Relaxed structures: Ir2ZnGa

In Ir2ZnGa, one Ga atom in 8 was replaced by Ge, Cd or Sn. All runs used one cell of 32 atoms, in which the atoms and the lattice relaxed.

Ir2ZnGa (Fm-3m), relaxed in HSE12s:
{"group": "Fm-3m", "cell": {"a": 6.004}, "sites": [["Ga", "4b", 0, 0, 0.5], ["Ir", "8c", 0.25, 0.25, 0.25], ["Zn", "4a", 0, 0, 0]]}

Ge substituting for Ga in Ir2ZnGa (Fm-3m), 1 in 8, relaxed in r2SCAN:
{"group": "Fm-3m", "cell": {"a": 12.034}, "sites": [["Ga", "4a", 0, 0, 0], ["Ga", "24d", 0, 0.25, 0.25], ["Ge", "4b", 0, 0, 0.5], ["Ir", "32f", 0.1237, 0.1237, 0.3763], ["Ir", "32f", 0.1255, 0.1255, 0.1255], ["Zn", "8c", 0.25, 0.25, 0.25], ["Zn", "24e", 0, 0, 0.2476]]}

Ge substituting for Ga in Ir2ZnGa (Fm-3m), 1 in 8, relaxed in PBEsol:
{"group": "Fm-3m", "cell": {"a": 12.001}, "sites": [["Ga", "4a", 0, 0, 0], ["Ga", "24d", 0, 0.25, 0.25], ["Ge", "4b", 0, 0, 0.5], ["Ir", "32f", 0.1238, 0.1238, 0.3762], ["Ir", "32f", 0.1255, 0.1255, 0.1255], ["Zn", "8c", 0.25, 0.25, 0.25], ["Zn", "24e", 0, 0, 0.2478]]}

Ge substituting for Ga in Ir2ZnGa (Fm-3m), 1 in 8, relaxed in HSE06:
{"group": "Fm-3m", "cell": {"a": 12.03}, "sites": [["Ga", "4a", 0, 0, 0], ["Ga", "24d", 0, 0.25, 0.25], ["Ge", "4b", 0, 0, 0.5], ["Ir", "32f", 0.1236, 0.1236, 0.3764], ["Ir", "32f", 0.1255, 0.1255, 0.1255], ["Zn", "8c", 0.25, 0.25, 0.25], ["Zn", "24e", 0, 0, 0.2476]]}

Ge substituting for Ga in Ir2ZnGa (Fm-3m), 1 in 8, relaxed in HSE12s:
{"group": "Fm-3m", "cell": {"a": 12.004}, "sites": [["Ga", "4a", 0, 0, 0], ["Ga", "24d", 0, 0.25, 0.25], ["Ge", "4b", 0, 0, 0.5], ["Ir", "32f", 0.1236, 0.1236, 0.3764], ["Ir", "32f", 0.1255, 0.1255, 0.1255], ["Zn", "8c", 0.25, 0.25, 0.25], ["Zn", "24e", 0, 0, 0.2476]]}

Cd substituting for Ga in Ir2ZnGa (Fm-3m), 1 in 8, relaxed in r2SCAN:
{"group": "Fm-3m", "cell": {"a": 12.089}, "sites": [["Cd", "4b", 0, 0, 0.5], ["Ga", "4a", 0, 0, 0], ["Ga", "24d", 0, 0.25, 0.25], ["Ir", "32f", 0.1241, 0.1241, 0.1241], ["Ir", "32f", 0.129, 0.129, 0.371], ["Zn", "8c", 0.25, 0.25, 0.25], ["Zn", "24e", 0, 0, 0.2526]]}

Cd substituting for Ga in Ir2ZnGa (Fm-3m), 1 in 8, relaxed in PBEsol:
{"group": "Fm-3m", "cell": {"a": 12.051}, "sites": [["Cd", "4b", 0, 0, 0.5], ["Ga", "4a", 0, 0, 0], ["Ga", "24d", 0, 0.25, 0.25], ["Ir", "32f", 0.1241, 0.1241, 0.1241], ["Ir", "32f", 0.1289, 0.1289, 0.3711], ["Zn", "8c", 0.25, 0.25, 0.25], ["Zn", "24e", 0, 0, 0.2526]]}

Cd substituting for Ga in Ir2ZnGa (Fm-3m), 1 in 8, relaxed in HSE06:
{"group": "Fm-3m", "cell": {"a": 12.088}, "sites": [["Cd", "4b", 0, 0, 0.5], ["Ga", "4a", 0, 0, 0], ["Ga", "24d", 0, 0.25, 0.25], ["Ir", "32f", 0.1242, 0.1242, 0.1242], ["Ir", "32f", 0.1289, 0.1289, 0.3711], ["Zn", "8c", 0.25, 0.25, 0.25], ["Zn", "24e", 0, 0, 0.2525]]}

Cd substituting for Ga in Ir2ZnGa (Fm-3m), 1 in 8, relaxed in HSE12s:
{"group": "Fm-3m", "cell": {"a": 12.063}, "sites": [["Cd", "4b", 0, 0, 0.5], ["Ga", "4a", 0, 0, 0], ["Ga", "24d", 0, 0.25, 0.25], ["Ir", "32f", 0.1242, 0.1242, 0.1242], ["Ir", "32f", 0.129, 0.129, 0.371], ["Zn", "8c", 0.25, 0.25, 0.25], ["Zn", "24e", 0, 0, 0.2525]]}

Sn substituting for Ga in Ir2ZnGa (Fm-3m), 1 in 8, relaxed in r2SCAN:
{"group": "Fm-3m", "cell": {"a": 12.092}, "sites": [["Ga", "4a", 0, 0, 0], ["Ga", "24d", 0, 0.25, 0.25], ["Ir", "32f", 0.125, 0.125, 0.125], ["Ir", "32f", 0.1272, 0.1272, 0.3728], ["Sn", "4b", 0, 0, 0.5], ["Zn", "8c", 0.25, 0.25, 0.25], ["Zn", "24e", 0, 0, 0.2485]]}

Sn substituting for Ga in Ir2ZnGa (Fm-3m), 1 in 8, relaxed in PBEsol:
{"group": "Fm-3m", "cell": {"a": 12.057}, "sites": [["Ga", "4a", 0, 0, 0], ["Ga", "24d", 0, 0.25, 0.25], ["Ir", "32f", 0.1249, 0.1249, 0.1249], ["Ir", "32f", 0.1273, 0.1273, 0.3727], ["Sn", "4b", 0, 0, 0.5], ["Zn", "8c", 0.25, 0.25, 0.25], ["Zn", "24e", 0, 0, 0.2487]]}

Sn substituting for Ga in Ir2ZnGa (Fm-3m), 1 in 8, relaxed in HSE06:
{"group": "Fm-3m", "cell": {"a": 12.087}, "sites": [["Ga", "4a", 0, 0, 0], ["Ga", "24d", 0, 0.25, 0.25], ["Ir", "32f", 0.1251, 0.1251, 0.1251], ["Ir", "32f", 0.127, 0.127, 0.373], ["Sn", "4b", 0, 0, 0.5], ["Zn", "8c", 0.25, 0.25, 0.25], ["Zn", "24e", 0, 0, 0.2484]]}

Sn substituting for Ga in Ir2ZnGa (Fm-3m), 1 in 8, relaxed in HSE12s:
{"group": "Fm-3m", "cell": {"a": 12.061}, "sites": [["Ga", "4a", 0, 0, 0], ["Ga", "24d", 0, 0.25, 0.25], ["Ir", "32f", 0.1251, 0.1251, 0.1251], ["Ir", "32f", 0.1269, 0.1269, 0.3731], ["Sn", "4b", 0, 0, 0.5], ["Zn", "8c", 0.25, 0.25, 0.25], ["Zn", "24e", 0, 0, 0.2484]]}
